Relaxed structures: PtNi2

The outermost plane of Ni on both faces of a (010) film of PtNi2 was replaced by Fe, Co or Pd. The film has 12 atoms in its cell. They relaxed, at the in-plane lattice that an earlier step gave it.

A (010) film of PtNi2, about 11 Å thick, spin-polarized, relaxed in PBEsol:
12
Lattice="3.6786 0 0 0 3.5884 0 0 0 22.0512" pbc="T T F"
Pt 2.759 1.794 6.525
Ni 0.92 0 6.597
Ni 2.759 0 8.278
Ni 0.92 1.794 8.262
Pt 0.92 0 10.056
Ni 2.759 1.794 10.053
Pt 2.759 0 11.996
Ni 0.92 1.794 11.999
Ni 0.92 0 13.773
Ni 2.759 1.794 13.789
Ni 2.759 0 15.454
Pt 0.92 1.794 15.527

A (010) film of PtNi2, about 11 Å thick, spin-polarized, relaxed in r2SCAN:
12
Lattice="3.6786 0 0 0 3.5884 0 0 0 22.0512" pbc="T T F"
Pt 2.759 1.794 6.469
Ni 0.92 0 6.558
Ni 2.759 0 8.248
Ni 0.92 1.794 8.225
Pt 0.92 0 10.042
Ni 2.759 1.794 10.032
Pt 2.759 0 12.009
Ni 0.92 1.794 12.019
Ni 0.92 0 13.803
Ni 2.759 1.794 13.827
Ni 2.759 0 15.493
Pt 0.92 1.794 15.583

A (010) film of PtNi2, about 11 Å thick, with Fe for the outermost Ni, spin-polarized, relaxed in PBEsol:
12
Lattice="3.6786 0 0 0 3.5884 0 0 0 22.0022" pbc="T T F"
Fe 0.92 0 6.49
Pt 2.759 1.794 6.472
Ni 2.759 0 8.249
Ni 0.92 1.794 8.22
Pt 0.92 0 10.042
Ni 2.759 1.794 10.031
Pt 2.759 0 11.96
Ni 0.92 1.794 11.971
Ni 0.92 0 13.753
Ni 2.759 1.794 13.782
Fe 2.759 0 15.512
Pt 0.92 1.794 15.53

A (010) film of PtNi2, about 11 Å thick, with Fe for the outermost Ni, spin-polarized, relaxed in r2SCAN:
12
Lattice="3.6786 0 0 0 3.5884 0 0 0 22.0022" pbc="T T F"
Fe 0.92 0 6.367
Pt 2.759 1.794 6.422
Ni 2.759 0 8.227
Ni 0.92 1.794 8.188
Pt 0.92 0 10.032
Ni 2.759 1.794 10.015
Pt 2.759 0 11.97
Ni 0.92 1.794 11.988
Ni 0.92 0 13.775
Ni 2.759 1.794 13.814
Fe 2.759 0 15.635
Pt 0.92 1.794 15.58

A (010) film of PtNi2, about 11 Å thick, with Co for the outermost Ni, spin-polarized, relaxed in PBEsol:
12
Lattice="3.6786 0 0 0 3.5884 0 0 0 22.0022" pbc="T T F"
Pt 2.759 1.794 6.492
Co 0.92 0 6.557
Ni 2.759 0 8.242
Ni 0.92 1.794 8.22
Pt 0.92 0 10.036
Ni 2.759 1.794 10.025
Pt 2.759 0 11.967
Ni 0.92 1.794 11.977
Ni 0.92 0 13.76
Ni 2.759 1.794 13.782
Co 2.759 0 15.445
Pt 0.92 1.794 15.511

A (010) film of PtNi2, about 11 Å thick, with Co for the outermost Ni, spin-polarized, relaxed in r2SCAN:
12
Lattice="3.6786 0 0 0 3.5884 0 0 0 22.0022" pbc="T T F"
Co 0.92 0 6.445
Pt 2.759 1.794 6.429
Ni 2.759 0 8.225
Ni 0.92 1.794 8.19
Pt 0.92 0 10.024
Ni 2.759 1.794 10.011
Pt 2.759 0 11.978
Ni 0.92 1.794 11.991
Ni 0.92 0 13.778
Ni 2.759 1.794 13.812
Co 2.759 0 15.557
Pt 0.92 1.794 15.573

A (010) film of PtNi2, about 11 Å thick, with Pd for the outermost Ni, spin-polarized, relaxed in PBEsol:
12
Lattice="3.6786 0 0 0 3.5884 0 0 0 22.0022" pbc="T T F"
Pd 0.92 0 6.318
Pt 2.759 1.794 6.492
Ni 0.92 1.794 8.246
Ni 2.759 0 8.264
Pt 0.92 0 10.031
Ni 2.759 1.794 10.034
Pt 2.759 0 11.972
Ni 0.92 1.794 11.968
Ni 0.92 0 13.739
Ni 2.759 1.794 13.756
Pt 0.92 1.794 15.51
Pd 2.759 0 15.684

A (010) film of PtNi2, about 11 Å thick, with Pd for the outermost Ni, spin-polarized, relaxed in r2SCAN:
12
Lattice="3.6786 0 0 0 3.5884 0 0 0 22.0022" pbc="T T F"
Pd 0.92 0 6.27
Pt 2.759 1.794 6.421
Ni 2.759 0 8.227
Ni 0.92 1.794 8.207
Pt 0.92 0 10.012
Ni 2.759 1.794 10.017
Pt 2.759 0 11.99
Ni 0.92 1.794 11.985
Ni 0.92 0 13.775
Ni 2.759 1.794 13.795
Pt 0.92 1.794 15.582
Pd 2.759 0 15.733
